Relaxed structures: K2ScBiTe4

In K2ScBiTe4, one Te atom in 16 (next to 2 Bi, 3 K and 1 Sc) was replaced by P or Cl. All runs used one cell of 32 atoms, in which the atoms and the lattice relaxed.

K2ScBiTe4 (P2/m), relaxed in PBEsol (our DFT code):
{"group": "P2/m", "cell": {"a": 7.655, "b": 4.368, "c": 8.462, "beta": 107.11}, "sites": [["Bi", "1f", 0, 0.5, 0.5], ["K", "1a", 0, 0, 0], ["K", "1e", 0.5, 0.5, 0], ["Sc", "1g", 0.5, 0, 0.5], ["Te", "2m", 0.253, 0, 0.708], ["Te", "2n", 0.2809, 0.5, 0.2993]]}

K2ScBiTe4 (P2/m), relaxed in vdW-DF3-opt1 (Quantum ESPRESSO):
{"group": "P2/m", "cell": {"a": 7.662, "b": 4.369, "c": 8.398, "beta": 107.22}, "sites": [["Bi", "1f", 0, 0.5, 0.5], ["K", "1a", 0, 0, 0], ["K", "1e", 0.5, 0.5, 0], ["Sc", "1g", 0.5, 0, 0.5], ["Te", "2m", 0.2542, 0, 0.7111], ["Te", "2n", 0.2803, 0.5, 0.2966]]}

K2ScBiTe4 (P2/m), relaxed in r2SCAN+rVV10 (our DFT code):
{"group": "P2/m", "cell": {"a": 7.702, "b": 4.4, "c": 8.469, "beta": 107.23}, "sites": [["Bi", "1f", 0, 0.5, 0.5], ["K", "1a", 0, 0, 0], ["K", "1e", 0.5, 0.5, 0], ["Sc", "1g", 0.5, 0, 0.5], ["Te", "2m", 0.2521, 0, 0.7098], ["Te", "2n", 0.2792, 0.5, 0.2974]]}

K2ScBiTe4 (P2/m), relaxed in HSE06 (our DFT code):
{"group": "P2/m", "cell": {"a": 7.72, "b": 4.415, "c": 8.57, "beta": 107.13}, "sites": [["Bi", "1f", 0, 0.5, 0.5], ["K", "1a", 0, 0, 0], ["K", "1e", 0.5, 0.5, 0], ["Sc", "1g", 0.5, 0, 0.5], ["Te", "2m", 0.251, 0, 0.7054], ["Te", "2n", 0.2806, 0.5, 0.3012]]}

P substituting for Te (next to 2 Bi, 3 K and 1 Sc) in K2ScBiTe4 (P2/m), 1 in 16, relaxed in r2SCAN (our DFT code):
32
Lattice="5.2462 0 8.1737 -7.7306 8.7399 -0.0113 -7.7306 -8.7399 -0.0113" pbc="T T T"
K -7.766 -4.385 0.001
K -7.766 4.385 0.001
Te -6.298 -6.548 2.428
Te -2.709 -4.319 2.368
Te -6.324 -2.183 2.43
Te -10.443 0 2.387
Te -2.68 0 2.393
Te -6.324 2.183 2.43
Te -2.709 4.319 2.368
Te -6.298 6.548 2.428
Bi -9.03 -2.22 4.009
Bi -9.03 2.22 4.009
Sc -5.073 -4.354 4.071
Sc -5.108 0 4.089
Sc -5.073 4.354 4.071
Sc 2.444 0 4.17
Bi -1.051 -1.974 4.256
Bi -1.051 1.974 4.256
P 0.221 0 5.65
Te -3.931 -6.557 5.725
Te -3.88 -2.168 5.724
Te -7.551 0 5.748
Te -3.88 2.168 5.724
Te -3.931 6.557 5.725
Te -7.516 -4.378 5.781
Te -7.516 4.378 5.781
K 1.309 -2.077 8.093
K -2.418 0 8.097
K 1.309 2.077 8.093
K -6.328 -2.182 8.155
K 5.244 0 8.168
K -6.328 2.182 8.155

P substituting for Te (next to 2 Bi, 3 K and 1 Sc) in K2ScBiTe4 (P2/m), 1 in 16, relaxed in PBEsol (our DFT code):
32
Lattice="5.217 0 8.1278 -7.6553 8.5631 -0.032 -7.6553 -8.5631 -0.032" pbc="T T T"
K -7.689 -4.298 -0.022
K -11.447 -2.146 -0.042
K -11.447 2.146 -0.042
K -7.689 4.298 -0.022
Te -2.675 -4.198 2.349
Te -10.37 0 2.348
Te -2.675 4.198 2.349
Te -6.219 -6.412 2.383
Te -6.249 -2.138 2.393
Te -2.659 0 2.366
Te -6.249 2.138 2.393
Te -6.219 6.412 2.383
Sc -5.017 -4.268 4.027
Bi -8.928 -2.174 3.961
Sc -5.047 0 4.046
Bi -8.928 2.174 3.961
Sc -5.017 4.268 4.027
Sc 2.415 0 4.149
Bi -1.04 -1.947 4.216
Bi -1.04 1.947 4.216
P 0.242 0 5.633
Te -3.882 -6.424 5.672
Te -7.417 -4.271 5.723
Te -3.829 -2.127 5.67
Te -7.457 0 5.689
Te -3.829 2.127 5.67
Te -7.417 4.271 5.723
Te -3.882 6.424 5.672
K 1.312 -2.031 8.025
K -2.365 0 8.019
K 1.312 2.031 8.025
K 5.214 0 8.125

P substituting for Te (next to 2 Bi, 3 K and 1 Sc) in K2ScBiTe4 (P2/m), 1 in 16, relaxed in vdW-DF3-opt1 (Quantum ESPRESSO):
32
Lattice="5.2208 0 8.0648 -7.6602 8.5765 -0.0323 -7.6602 -8.5765 -0.0323" pbc="T T T"
K -7.693 -4.304 -0.024
K -11.459 -2.145 -0.042
K -11.459 2.145 -0.042
K -7.693 4.304 -0.024
Te -6.225 -6.423 2.343
Te -2.68 -4.208 2.303
Te -10.358 0 2.297
Te -2.659 0 2.327
Te -2.68 4.208 2.303
Te -6.225 6.423 2.343
Te -6.252 -2.142 2.354
Te -6.252 2.142 2.354
Bi -8.934 -2.18 3.929
Bi -8.934 2.18 3.929
Sc -5.02 -4.275 3.993
Sc -5.051 0 4.013
Sc -5.02 4.275 3.993
Sc 2.428 0 4.107
Bi -1.042 -1.953 4.19
Bi -1.042 1.953 4.19
Te -3.889 -6.436 5.646
Te -3.836 -2.132 5.646
P 0.251 0 5.613
Te -3.836 2.132 5.646
Te -3.889 6.436 5.646
Te -7.423 -4.28 5.704
Te -7.463 0 5.668
Te -7.423 4.28 5.704
K 1.313 -2.03 7.969
K -2.36 0 7.959
K 1.313 2.03 7.969
K 5.214 0 8.062

P substituting for Te (next to 2 Bi, 3 K and 1 Sc) in K2ScBiTe4 (P2/m), 1 in 16, relaxed in r2SCAN+rVV10 (our DFT code):
32
Lattice="5.2188 0 8.1101 -7.6837 8.6713 -0.0154 -7.6837 -8.6713 -0.0154" pbc="T T T"
K -7.716 -4.35 -0.006
K -11.503 -2.167 -0.019
K -11.503 2.167 -0.019
K -7.716 4.35 -0.006
Te -2.684 -4.269 2.334
Te -10.378 0 2.345
Te -2.684 4.269 2.334
Te -6.26 -6.494 2.389
Te -6.285 -2.166 2.391
Te -2.659 0 2.359
Te -6.285 2.166 2.391
Te -6.26 6.494 2.389
Sc -5.042 -4.319 4.034
Bi -8.973 -2.204 3.972
Bi -8.973 2.204 3.972
Sc -5.042 4.319 4.034
Sc -5.077 0 4.051
Sc 2.435 0 4.137
Bi -1.049 -1.966 4.224
Bi -1.049 1.966 4.224
P 0.222 0 5.624
Te -3.902 -6.505 5.69
Te -7.47 -4.338 5.748
Te -3.855 -2.153 5.69
Te -7.507 0 5.712
Te -3.855 2.153 5.69
Te -7.47 4.338 5.748
Te -3.902 6.505 5.69
K 1.303 -2.054 8.025
K -2.39 0 8.024
K 1.303 2.054 8.025
K 5.216 0 8.107

P substituting for Te (next to 2 Bi, 3 K and 1 Sc) in K2ScBiTe4 (P2/m), 1 in 16, relaxed in HSE06 (our DFT code):
32
Lattice="5.2027 0 8.1947 -7.6876 8.7227 0.0023 -7.6876 -8.7227 0.0023" pbc="T T T"
K -7.724 -4.378 0.016
K -7.724 4.378 0.016
Te -2.702 -4.32 2.398
Te -10.402 0 2.443
Te -2.67 0 2.418
Te -2.702 4.32 2.398
Te -6.265 -6.537 2.465
Te -6.3 -2.179 2.466
Te -6.3 2.179 2.466
Te -6.265 6.537 2.465
Bi -8.987 -2.215 4.044
Bi -8.987 2.215 4.044
Sc -5.055 -4.347 4.097
Sc -5.089 0 4.109
Sc -5.055 4.347 4.097
Sc 2.432 0 4.185
Bi -1.054 -1.97 4.264
Bi -1.054 1.97 4.264
Te -3.917 -6.545 5.744
Te -3.861 -2.164 5.732
P 0.202 0 5.652
Te -3.861 2.164 5.732
Te -3.917 6.545 5.744
Te -7.478 -4.374 5.797
Te -7.515 0 5.769
Te -7.478 4.374 5.797
K 1.285 -2.075 8.125
K -2.427 0 8.129
K 1.285 2.075 8.125
K -6.302 -2.177 8.192
K -10.17 0 8.193
K -6.302 2.177 8.192

Cl substituting for Te (next to 2 Bi, 3 K and 1 Sc) in K2ScBiTe4 (P2/m), 1 in 16, relaxed in r2SCAN (our DFT code):
32
Lattice="5.3042 0 8.0866 -7.8191 8.8485 -0.0104 -7.8191 -8.8485 -0.0104" pbc="T T T"
K -7.826 -4.429 0.015
K -0.001 0 0.018
K -7.826 4.429 0.015
Te -10.535 0 2.349
Te -2.765 0 2.304
Te -2.72 -4.407 2.377
Te -6.376 -2.222 2.371
Te -6.376 2.222 2.371
Te -2.72 4.407 2.377
Te -6.394 -6.694 2.476
Te -6.394 6.694 2.476
Sc -5.214 -4.439 4.049
Bi -9.072 -2.222 4.006
Bi -1.34 -2.153 3.977
Sc -5.218 0 4.032
Bi -9.072 2.222 4.006
Bi -1.34 2.153 3.977
Sc -5.214 4.439 4.049
Sc 2.708 0 4.151
Te -3.888 -6.6 5.677
Te -7.684 -4.475 5.69
Te -4.009 -2.202 5.659
Te -7.667 0 5.699
Te -4.009 2.202 5.659
Te -7.684 4.475 5.69
Te -3.888 6.6 5.677
Cl 0.828 0 5.882
K 1.388 -2.182 7.996
K -2.515 0 8.023
K 1.388 2.182 7.996
K -6.483 -2.229 8.06
K -6.483 2.229 8.06

Cl substituting for Te (next to 2 Bi, 3 K and 1 Sc) in K2ScBiTe4 (P2/m), 1 in 16, relaxed in PBEsol (our DFT code):
32
Lattice="5.2252 0 8.0091 -7.7135 8.7324 -0.0031 -7.7135 -8.7324 -0.0031" pbc="T T T"
K -7.72 -4.372 0.025
K 0.001 0 0.021
K -7.72 4.372 0.025
Te -10.422 0 2.339
Te -2.744 0 2.286
Te -2.692 -4.339 2.364
Te -6.28 -2.193 2.358
Te -6.28 2.193 2.358
Te -2.692 4.339 2.364
Te -6.294 -6.599 2.454
Te -6.294 6.599 2.454
Bi -1.307 -2.129 3.94
Bi -1.307 2.129 3.94
Sc -5.141 -4.377 4.025
Bi -8.949 -2.186 3.971
Sc -5.148 0 4.005
Bi -8.949 2.186 3.971
Sc -5.141 4.377 4.025
Sc 2.652 0 4.117
Te -3.846 -6.515 5.632
Te -7.577 -4.415 5.644
Te -3.953 -2.171 5.615
Te -3.953 2.171 5.615
Te -7.577 4.415 5.644
Te -3.846 6.515 5.632
Te -7.554 0 5.66
Cl 0.756 0 5.788
K 1.356 -2.143 7.914
K 1.356 2.143 7.914
K -6.396 -2.209 7.989
K -2.52 0 7.982
K -6.396 2.209 7.989

Cl substituting for Te (next to 2 Bi, 3 K and 1 Sc) in K2ScBiTe4 (P2/m), 1 in 16, relaxed in vdW-DF3-opt1 (Quantum ESPRESSO):
32
Lattice="5.2535 0 7.9592 -7.7278 8.7123 -0.0211 -7.7278 -8.7123 -0.0211" pbc="T T T"
K -7.738 -4.365 0.012
K -0.005 0 0.021
K -7.738 4.365 0.012
Te -2.752 0 2.231
Te -2.693 -4.328 2.311
Te -6.285 -2.187 2.306
Te -10.416 0 2.26
Te -6.285 2.187 2.306
Te -2.693 4.328 2.311
Te -6.303 -6.59 2.403
Te -6.303 6.59 2.403
Bi -8.957 -2.187 3.917
Bi -1.305 -2.099 3.922
Bi -1.305 2.099 3.922
Bi -8.957 2.187 3.917
Sc -5.142 -4.371 3.979
Sc -5.152 0 3.966
Sc -5.142 4.371 3.979
Sc 2.679 0 4.082
Te -3.847 -6.502 5.599
Te -7.583 -4.41 5.608
Te -3.958 -2.169 5.587
Te -7.563 0 5.624
Te -3.958 2.169 5.587
Te -7.583 4.41 5.608
Te -3.847 6.502 5.599
Cl 0.774 0 5.783
K -6.395 -2.203 7.917
K 1.376 -2.146 7.861
K -2.432 0 7.863
K 1.376 2.146 7.861
K -6.395 2.203 7.917

Cl substituting for Te (next to 2 Bi, 3 K and 1 Sc) in K2ScBiTe4 (P2/m), 1 in 16, relaxed in r2SCAN+rVV10 (our DFT code):
32
Lattice="5.2848 0 8.029 -7.7724 8.7676 -0.0222 -7.7724 -8.7676 -0.0222" pbc="T T T"
K -7.782 -4.392 0.008
K -0.005 0 0.018
K -7.782 4.392 0.008
Te -2.696 -4.358 2.34
Te -6.334 -2.202 2.329
Te -10.457 0 2.29
Te -2.755 0 2.257
Te -6.334 2.202 2.329
Te -2.696 4.358 2.34
Te -6.354 -6.635 2.431
Te -6.354 6.635 2.431
Sc -5.176 -4.402 4.008
Bi -9.011 -2.205 3.955
Bi -1.323 -2.108 3.956
Sc -5.184 0 3.996
Bi -1.323 2.108 3.956
Bi -9.011 2.205 3.955
Sc -5.176 4.402 4.008
Sc 2.698 0 4.117
Te -3.859 -6.541 5.639
Te -7.638 -4.44 5.648
Te -3.978 -2.184 5.625
Te -3.978 2.184 5.625
Te -7.638 4.44 5.648
Te -3.859 6.541 5.639
Te -7.62 0 5.66
Cl 0.811 0 5.85
K 1.39 -2.166 7.934
K -2.436 0 7.92
K 1.39 2.166 7.934
K -6.432 -2.212 7.988
K -6.432 2.212 7.988
